Relaxed structures: Co2Ga3

A uniaxial stress strained Co2Ga3 along [0001]. Positive strain is tensile. The atoms and the rest of the lattice relaxed, so that the only stress is the imposed one.

Co2Ga3 (P-3m1), relaxed in PBEsol (GPAW):
{"group": "P-3m1", "cell": {"a": 4.001, "c": 4.854}, "sites": [["Co", "2d", "1/3", "2/3", 0.1381], ["Ga", "1a", 0, 0, 0], ["Ga", "2d", "1/3", "2/3", 0.6381]]}

Co2Ga3 (P-3m1), -1% uniaxial strain along [0001], relaxed in r2SCAN (VASP):
{"group": "P-3m1", "cell": {"a": 3.997, "c": 4.794}, "sites": [["Co", "2d", "1/3", "2/3", 0.1386], ["Ga", "1a", 0, 0, 0], ["Ga", "2d", "1/3", "2/3", 0.6381]]}

Co2Ga3 (P-3m1), -1% uniaxial strain along [0001], relaxed in PBEsol (GPAW):
{"group": "P-3m1", "cell": {"a": 4.01, "c": 4.806}, "sites": [["Co", "2d", "1/3", "2/3", 0.1378], ["Ga", "1a", 0, 0, 0], ["Ga", "2d", "1/3", "2/3", 0.6379]]}

Co2Ga3 (P-3m1), +1% uniaxial strain along [0001], relaxed in r2SCAN (VASP):
{"group": "P-3m1", "cell": {"a": 3.98, "c": 4.891}, "sites": [["Co", "2d", "1/3", "2/3", 0.1391], ["Ga", "1a", 0, 0, 0], ["Ga", "2d", "1/3", "2/3", 0.6385]]}

Co2Ga3 (P-3m1), +1% uniaxial strain along [0001], relaxed in PBEsol (GPAW):
{"group": "P-3m1", "cell": {"a": 3.992, "c": 4.903}, "sites": [["Co", "2d", "1/3", "2/3", 0.1384], ["Ga", "1a", 0, 0, 0], ["Ga", "2d", "1/3", "2/3", 0.6383]]}

Co2Ga3 (P-3m1), +2% uniaxial strain along [0001], relaxed in r2SCAN (VASP):
{"group": "P-3m1", "cell": {"a": 3.971, "c": 4.94}, "sites": [["Co", "2d", "1/3", "2/3", 0.1395], ["Ga", "1a", 0, 0, 0], ["Ga", "2d", "1/3", "2/3", 0.6387]]}

Co2Ga3 (P-3m1), +2% uniaxial strain along [0001], relaxed in PBEsol (GPAW):
{"group": "P-3m1", "cell": {"a": 3.983, "c": 4.951}, "sites": [["Co", "2d", "1/3", "2/3", 0.1387], ["Ga", "1a", 0, 0, 0], ["Ga", "2d", "1/3", "2/3", 0.6385]]}

Co2Ga3 (P-3m1), +2% uniaxial strain along [0001], other dimensions held, relaxed in r2SCAN (VASP):
{"group": "P-3m1", "cell": {"a": 3.988, "c": 4.94}, "sites": [["Co", "2d", "1/3", "2/3", 0.139], ["Ga", "1a", 0, 0, 0], ["Ga", "2d", "1/3", "2/3", 0.6387]]}

Co2Ga3 (P-3m1), +2% uniaxial strain along [0001], other dimensions held, relaxed in PBEsol (GPAW):
{"group": "P-3m1", "cell": {"a": 4.001, "c": 4.951}, "sites": [["Co", "2d", "1/3", "2/3", 0.1382], ["Ga", "1a", 0, 0, 0], ["Ga", "2d", "1/3", "2/3", 0.6385]]}
